Trigonal AlRuN2 from first principles

This crystal was built from TiMoN2 (R-3m; itself made from TiN by substitution) by replacing Ti by Al, then replacing Mo by Ru.

How was it computed?
VASP relaxed the cell in PBEsol, with PBE PAW potentials (N, Al, Ru_pv), a 520 eV cutoff, Gaussian smearing of 0.1 eV. A copy was also relaxed with the machine-learned potential PET-MAD-S 1.6.

Computing times, on virtual CPUs of a shared server
Method | k-points | One run
PBEsol (VASP) | 16×16×16 | 1.8 min on 1 CPU
PET-MAD-S 1.6 | n/a | under 1 s on 1 CPU
One run is the wall time to compute the 4-atom cell from scratch, at fixed geometry with those k-points, plus any analysis of its bands, orbitals and charges, which differs between methods.

A machine-learned potential finds that this structure, once disturbed, distorts and gains at least 10 meV per atom. The density of states is a broadened average over interpolated bands, and can be 20% or more from the value at the Fermi level itself. The Fermi velocity is from interpolated bands, which at times puts it 10 to 20% too low.

What does the calculation predict?
Formation energy (eV/atom): PBEsol gives −0.341, PET-MAD-S 1.6 gives −0.388
Volume per atom (Å³): PBEsol gives 8.92, PET-MAD-S 1.6 gives 9.01
Bulk modulus (GPa): PET-MAD-S 1.6 gives 277
Density of states at E_F (states/eV per atom): PBEsol gives 0.61
Mean Fermi velocity (10⁵ m/s): PBEsol gives 2.9

It has no band gap in PBEsol, and the states at the Fermi level are mainly Ru d.

What is known of its stability?
At 0 K, PET-MAD-S 1.6 finds no imaginary vibration in a supercell of 32 atoms.

Where are the atoms?
data_AlRuN2
_symmetry_space_group_name_H-M 'R-3m'
_symmetry_Int_Tables_number 166
_cell_length_a 2.868
_cell_length_b 2.868
_cell_length_c 15.024
_cell_angle_alpha 90
_cell_angle_beta 90
_cell_angle_gamma 120
loop_
_atom_site_label
_atom_site_fract_x
_atom_site_fract_y
_atom_site_fract_z
N1 0 0 0.2422
Al1 0 0 0.5
Ru1 0 0 0